Crystal record: Au7Ge (Fm-3m)

This crystal was modelled from Pd7Ge (Fm-3m) by replacing Pd by Au.

VASP relaxed the cell in r2SCAN, with PBE PAW potentials (Ge_d, Au), a 500 eV cutoff, Gaussian smearing of 0.1 eV. A copy was also relaxed with PBEsol (GPAW), the machine-learned potential PET-OMAD-S and OFR2 (VASP).

Computing times, on virtual CPUs of a shared Intel Xeon server
Method | k-points | One run
r2SCAN (VASP) | 8×8×8 | not given
r2SCAN (GPAW) | 8×8×8 | 82 s on 8 CPUs
PBEsol (GPAW) | 8×8×8 | 71 s on 2 CPUs
r2SCAN+rVV10 (VASP) | 8×8×8 | not given
OFR2 (VASP) | 8×8×8 | not given
N12-SX (VASP) | 6×6×6 | not given
HSE06 (VASP) | 6×6×6 | not given
PET-OMAD-S | n/a | under 1 s on 1 CPU
One run is the wall time to compute the 8-atom cell from scratch, at fixed geometry with those k-points, plus any analysis of its bands, orbitals and charges, which differs between methods. N12-SX (VASP) takes its exact exchange from every second k-point along each axis. HSE06 (VASP) takes its exact exchange from every second k-point along each axis.

A machine-learned potential finds that this structure, once disturbed, distorts and gains at least 16 meV per atom. r2SCAN: This metal's shear constants change too much with the k-mesh or smearing to give. OFR2 is an orbital-free form of r2SCAN, made for metals, which takes the density's Laplacian in place of the kinetic energy density. The density of states is a broadened average over interpolated bands, and can be 20% or more from the value at the Fermi level itself.

Formation energy (eV/atom): r2SCAN gives 0.080, PBEsol gives 0.029, PET-OMAD-S gives 0.041, OFR2 gives 0.067
Volume per atom (Å³): r2SCAN gives 17.66, PBEsol gives 17.37, PET-OMAD-S gives 17.07, OFR2 gives 17.27
Bulk modulus (GPa): r2SCAN gives 140, PBEsol gives 155, PET-OMAD-S gives 148
Density of states at E_F (states/eV per atom): r2SCAN gives 0.30, PBEsol gives 0.32, OFR2 gives 0.31
Highest phonon at Γ (cm⁻¹): PBEsol gives 153, PET-OMAD-S gives 150

It has no band gap in r2SCAN. It has none in N12-SX or HSE06 either. With 11×11×11 k-points in place of 8×8×8, r2SCAN gives a density of states at E_F of 0.26 states/eV per atom.

At 0 K, PBEsol finds a vibration that is very soft or unstable. In r2SCAN it is unstable against its elements.

The crystal is cubic (Fm-3m). Its primitive cell in POSCAR format:
Au7Ge
1.0
-2.9229 -2.9229 4.1337
-2.9229 2.9229 4.1337
-5.8459 0 0
Ge Au
1 7
Direct
0.5 0.5 0.5
0 0 0
0.5 0 0
0.5 0 0.5
0 0.5 0.5
0 0.5 0
0.5 0.5 0
0 0 0.5